Relaxed structures: Sr2AgSn5

In Sr2AgSn5, one Sn atom in 20 (8-fold site) was replaced by Ga or Ge. All runs used one cell of 32 atoms, in which the atoms and the lattice relaxed.

Sr2AgSn5 (I4mm), relaxed in r2SCAN:
{"group": "I4mm", "cell": {"a": 6.634, "c": 10.837}, "sites": [["Ag", "2a", 0, 0, 0.8737], ["Sn", "2a", 0, 0, 0.4374], ["Sn", "8c", 0.2369, 0.2369, 0.2447], ["Sr", "4b", 0, 0.5, 0.0051]]}

Sr2AgSn5 (I4mm), relaxed in PBEsol:
{"group": "I4mm", "cell": {"a": 6.561, "c": 10.401}, "sites": [["Ag", "2a", 0, 0, 0.8876], ["Sn", "2a", 0, 0, 0.4478], ["Sn", "8c", 0.2399, 0.2399, 0.2412], ["Sr", "4b", 0, 0.5, 0.4999]]}

Sr2AgSn5 (I4mm), relaxed in HSE06:
{"group": "I4mm", "cell": {"a": 6.63, "c": 10.797}, "sites": [["Ag", "2a", 0, 0, 0.8795], ["Sn", "2a", 0, 0, 0.4372], ["Sn", "8c", 0.2379, 0.2379, 0.2438], ["Sr", "4b", 0, 0.5, 0.0041]]}

Sr2AgSn5 (I4mm), relaxed in HSE03:
{"group": "I4mm", "cell": {"a": 6.641, "c": 10.785}, "sites": [["Ag", "2a", 0, 0, 0.8802], ["Sn", "2a", 0, 0, 0.4381], ["Sn", "8c", 0.238, 0.238, 0.2436], ["Sr", "4b", 0, 0.5, 0.0037]]}

Ga substituting for Sn (8-fold site) in Sr2AgSn5 (I4mm), 1 in 20, relaxed in r2SCAN:
{"group": "I4mm", "cell": {"a": 9.32, "c": 21.85}, "sites": [["Ag", "2a", 0, 0, 0.0605], ["Ag", "2a", 0, 0, 0.5632], ["Ag", "4b", 0, 0.5, 0.3153], ["Ga", "2a", 0, 0, 0.2853], ["Sn", "2a", 0, 0, 0.7794], ["Sn", "4b", 0, 0.5, 0.0325], ["Sn", "8d", 0, 0.2315, 0.3765], ["Sn", "8d", 0, 0.2352, 0.8772], ["Sn", "8d", 0, 0.2612, 0.1271], ["Sn", "8d", 0, 0.2623, 0.6287], ["Sr", "8c", 0.2437, 0.2437, 0.2477], ["Sr", "8c", 0.2486, 0.2486, 0.4968]]}

Ga substituting for Sn (8-fold site) in Sr2AgSn5 (I4mm), 1 in 20, relaxed in PBEsol:
{"group": "I4mm", "cell": {"a": 9.224, "c": 20.932}, "sites": [["Ag", "2a", 0, 0, 0.0519], ["Ag", "2a", 0, 0, 0.5591], ["Ag", "4b", 0, 0.5, 0.3072], ["Ga", "2a", 0, 0, 0.2814], ["Sn", "2a", 0, 0, 0.7749], ["Sn", "4b", 0, 0.5, 0.0266], ["Sn", "8d", 0, 0.2365, 0.3781], ["Sn", "8d", 0, 0.2394, 0.8793], ["Sn", "8d", 0, 0.2575, 0.1283], ["Sn", "8d", 0, 0.2618, 0.6308], ["Sr", "8c", 0.2446, 0.2446, 0.2502], ["Sr", "8c", 0.2478, 0.2478, 0.4995]]}

Ga substituting for Sn (8-fold site) in Sr2AgSn5 (I4mm), 1 in 20, relaxed in HSE06:
{"group": "I4mm", "cell": {"a": 9.317, "c": 21.785}, "sites": [["Ag", "2a", 0, 0, 0.0568], ["Ag", "2a", 0, 0, 0.5617], ["Ag", "4b", 0, 0.5, 0.3132], ["Ga", "2a", 0, 0, 0.2838], ["Sn", "2a", 0, 0, 0.7798], ["Sn", "4b", 0, 0.5, 0.0325], ["Sn", "8d", 0, 0.2319, 0.3767], ["Sn", "8d", 0, 0.2358, 0.878], ["Sn", "8d", 0, 0.2595, 0.1273], ["Sn", "8d", 0, 0.2624, 0.6292], ["Sr", "8c", 0.2443, 0.2443, 0.2481], ["Sr", "8c", 0.2478, 0.2478, 0.4973]]}

Ga substituting for Sn (8-fold site) in Sr2AgSn5 (I4mm), 1 in 20, relaxed in HSE03:
{"group": "I4mm", "cell": {"a": 9.331, "c": 21.757}, "sites": [["Ag", "2a", 0, 0, 0.0565], ["Ag", "2a", 0, 0, 0.5614], ["Ag", "4b", 0, 0.5, 0.3125], ["Ga", "2a", 0, 0, 0.2836], ["Sn", "2a", 0, 0, 0.7795], ["Sn", "4b", 0, 0.5, 0.0321], ["Sn", "8d", 0, 0.2323, 0.3768], ["Sn", "8d", 0, 0.2361, 0.8781], ["Sn", "8d", 0, 0.2595, 0.1274], ["Sn", "8d", 0, 0.2624, 0.6293], ["Sr", "8c", 0.2443, 0.2443, 0.2483], ["Sr", "8c", 0.2479, 0.2479, 0.4975]]}

Ge substituting for Sn (8-fold site) in Sr2AgSn5 (I4mm), 1 in 20, relaxed in r2SCAN:
{"group": "I4mm", "cell": {"a": 9.335, "c": 21.714}, "sites": [["Ag", "2a", 0, 0, 0.0614], ["Ag", "2a", 0, 0, 0.562], ["Ag", "4b", 0, 0.5, 0.3126], ["Ge", "2a", 0, 0, 0.2912], ["Sn", "2a", 0, 0, 0.7782], ["Sn", "4b", 0, 0.5, 0.0322], ["Sn", "8d", 0, 0.2351, 0.3775], ["Sn", "8d", 0, 0.2356, 0.8763], ["Sn", "8d", 0, 0.2614, 0.6286], ["Sn", "8d", 0, 0.2622, 0.1271], ["Sr", "8c", 0.2431, 0.2431, 0.2479], ["Sr", "8c", 0.2499, 0.2499, 0.997]]}

Ge substituting for Sn (8-fold site) in Sr2AgSn5 (I4mm), 1 in 20, relaxed in PBEsol:
{"group": "I4mm", "cell": {"a": 9.214, "c": 20.974}, "sites": [["Ag", "2a", 0, 0, 0.0547], ["Ag", "2a", 0, 0, 0.5547], ["Ag", "4b", 0, 0.5, 0.3056], ["Ge", "2a", 0, 0, 0.2892], ["Sn", "2a", 0, 0, 0.7727], ["Sn", "4b", 0, 0.5, 0.0278], ["Sn", "8d", 0, 0.2388, 0.8775], ["Sn", "8d", 0, 0.239, 0.38], ["Sn", "8d", 0, 0.2583, 0.6302], ["Sn", "8d", 0, 0.2599, 0.1285], ["Sr", "8c", 0.2427, 0.2427, 0.25], ["Sr", "8c", 0.2492, 0.2492, 0.9993]]}

Ge substituting for Sn (8-fold site) in Sr2AgSn5 (I4mm), 1 in 20, relaxed in HSE06:
{"group": "I4mm", "cell": {"a": 9.33, "c": 21.648}, "sites": [["Ag", "2a", 0, 0, 0.0583], ["Ag", "2a", 0, 0, 0.5594], ["Ag", "4b", 0, 0.5, 0.31], ["Ge", "2a", 0, 0, 0.2917], ["Sn", "2a", 0, 0, 0.7781], ["Sn", "4b", 0, 0.5, 0.0323], ["Sn", "8d", 0, 0.2361, 0.3781], ["Sn", "8d", 0, 0.2364, 0.8767], ["Sn", "8d", 0, 0.2606, 0.629], ["Sn", "8d", 0, 0.2613, 0.1274], ["Sr", "8c", 0.2429, 0.2429, 0.2482], ["Sr", "8c", 0.2499, 0.2499, 0.9975]]}

Ge substituting for Sn (8-fold site) in Sr2AgSn5 (I4mm), 1 in 20, relaxed in HSE03:
{"group": "I4mm", "cell": {"a": 9.342, "c": 21.641}, "sites": [["Ag", "2a", 0, 0, 0.058], ["Ag", "2a", 0, 0, 0.559], ["Ag", "4b", 0, 0.5, 0.3096], ["Ge", "2a", 0, 0, 0.2917], ["Sn", "2a", 0, 0, 0.7775], ["Sn", "4b", 0, 0.5, 0.032], ["Sn", "8d", 0, 0.2363, 0.3783], ["Sn", "8d", 0, 0.2365, 0.8767], ["Sn", "8d", 0, 0.2605, 0.6292], ["Sn", "8d", 0, 0.2612, 0.1274], ["Sr", "8c", 0.2428, 0.2428, 0.2484], ["Sr", "8c", 0.2499, 0.2499, 0.9976]]}
